Relaxed structures: HgLi3

Films of HgLi3 with (110) faces were cut to different thicknesses. Each has the bulk's composition, and bare surfaces. The in-plane lattice was held at the bulk's, and all atoms relaxed.

HgLi3 (Fm-3m), relaxed in PBE (GPAW):
{"group": "Fm-3m", "cell": {"a": 6.563}, "sites": [["Hg", "4a", 0, 0, 0], ["Li", "4b", 0, 0, 0.5], ["Li", "8c", 0.25, 0.25, 0.25]]}

The (110) surface of HgLi3 (Fm-3m), 4.6 Å film, relaxed in PBE (GPAW):
8
Lattice="6.563 0 0 0 4.6407 0 0 0 15.309" pbc="T T F"
Li 1.774 0 6.106
Li 4.789 0 6.106
Li 0 2.32 6.768
Hg 3.281 2.32 6.921
Hg 0 0 8.388
Li 3.281 0 8.541
Li 1.508 2.32 9.203
Li 5.055 2.32 9.203

The (110) surface of HgLi3 (Fm-3m), 6.9 Å film, relaxed in PBE (GPAW):
12
Lattice="6.563 0 0 0 4.6407 0 0 0 17.618" pbc="T T F"
Li 1.726 0 6.473
Li 4.837 0 6.473
Li 0 2.32 6.587
Hg 3.281 2.32 6.698
Hg 0 0 8.809
Li 3.281 0 8.809
Li 1.557 2.32 8.809
Li 5.006 2.32 8.809
Hg 3.281 2.32 10.92
Li 0 2.32 11.031
Li 1.726 0 11.145
Li 4.837 0 11.145

The (110) surface of HgLi3 (Fm-3m), 9.2 Å film, relaxed in PBE (GPAW):
16
Lattice="6.563 0 0 0 4.6407 0 0 0 19.927" pbc="T T F"
Li 1.702 0 6.223
Li 4.861 0 6.223
Li 0 2.32 6.824
Hg 3.281 2.32 6.785
Hg 0 0 8.526
Li 3.281 0 8.558
Li 1.634 2.32 9.072
Li 4.929 2.32 9.072
Li 1.647 0 10.855
Li 4.916 0 10.855
Li 0 2.32 11.369
Hg 3.281 2.32 11.401
Hg 0 0 13.142
Li 3.281 0 13.103
Li 1.58 2.32 13.704
Li 4.983 2.32 13.704
